Computed properties of Mn2FeAl (Fm-3m)

This crystal was derived from Co2FeAl (Fm-3m) by replacing Co by Mn.

How was it computed?
PBEsol: plane-wave DFT (GPAW), gave the structure
r2SCAN+SOC: meta-GGA DFT (VASP), at the PBEsol geometry
PET-OMat-S: machine-learned potential, relaxed for itself

Computing times, on virtual CPUs of a shared Intel Xeon server
Method | k-points | One run
PBEsol (GPAW) | 11×11×11 | 2.6 min on 2 CPUs
r2SCAN (Quantum ESPRESSO) | 11×11×11 | not given
r2SCAN+SOC (VASP) | 11×11×11 | not given
TM (VASP) | 11×11×11 | not given
RPA@PBEsol (VASP) | n/a | not given
PET-OMat-S | n/a | under 1 s on 1 CPU
PBEsol+DMFT (w2dynamics) | 18×18×18 | not given
One run is the wall time to compute the 4-atom cell from scratch, at fixed geometry with those k-points, plus any analysis of its bands, orbitals and charges, which differs between methods. The RPA's time for a cell covers about twenty starts of its program, on the primitive cell and several k-meshes, which count as one run. DMFT's k-points and times are for primitive cells, which can have fewer atoms, and one run covers its bands and all the iterations of its loop.

The formation energy's elemental references include antiferromagnetic fcc Mn. The density of states is a broadened average over interpolated bands, and can be 20% or more from the value at the Fermi level itself. Bulk Mn2FeAl was computed with parallel spins. At its relaxed geometry under PBEsol, the lower of two antiparallel starts ends about 30 meV per magnetic atom lower, so the moment, gap and stability given are not the ground state's.

Where are the atoms?
The crystal is cubic (Fm-3m). Its primitive cell in extended XYZ format, in Å:
4
Lattice="0 2.8946 2.8946 2.8946 0 2.8946 2.8946 2.8946 0" pbc="T T T"
Al 2.895 2.895 2.895
Fe 0 0 0
Mn 1.447 1.447 1.447
Mn 4.342 4.342 4.342

What is known of its stability?
At 0 K, PET-OMat-S finds no imaginary vibration in a supercell of 32 atoms. The RPA's numerical error is about 5 meV per atom in a crystal with a clear gap and 15 in one without (40 in a magnetic metal), or at times three times that, so it doesn't resolve smaller differences. Its formation energies count from magnetic elements whose own energies can be 0.1 to 0.2 eV per atom off. In RPA@PBEsol (VASP), at the PBEsol geometry and so with some strain energy, this crystal's formation energy from the elements is −0.081 eV/atom.

What does the calculation predict?
Property | PBEsol | r2SCAN+SOC | PET-OMat-S
Formation energy (eV/atom) | −0.039 | n/a | −0.135
Spin moment per atom (μB) | 1.72 | 1.93 | n/a
Volume per atom (Å³) | 12.13 | n/a | 12.19
Bulk modulus (GPa) | n/a | n/a | 98
Density of states at E_F (states/eV per atom) | 1.18 | 0.58 | n/a

It has no band gap in PBEsol, and the states at the Fermi level are mainly Mn d and Fe d. In Quantum ESPRESSO, PBEsol gives a density of states at E_F of 1.05 states/eV per atom. Dynamical mean-field theory (PBEsol+DMFT in w2dynamics; U = 6.6 eV and J = 0.82 eV on Fe d; U = 6 eV and J = 0.76 eV on Mn d) describes the paramagnet at 600 K. Such results depend on U and J. The paramagnet is a bad metal, in which d electrons of Fe scatter too strongly to form quasiparticles, so it has no mass enhancement. It has unscreened d moments of up to 2.1 μB.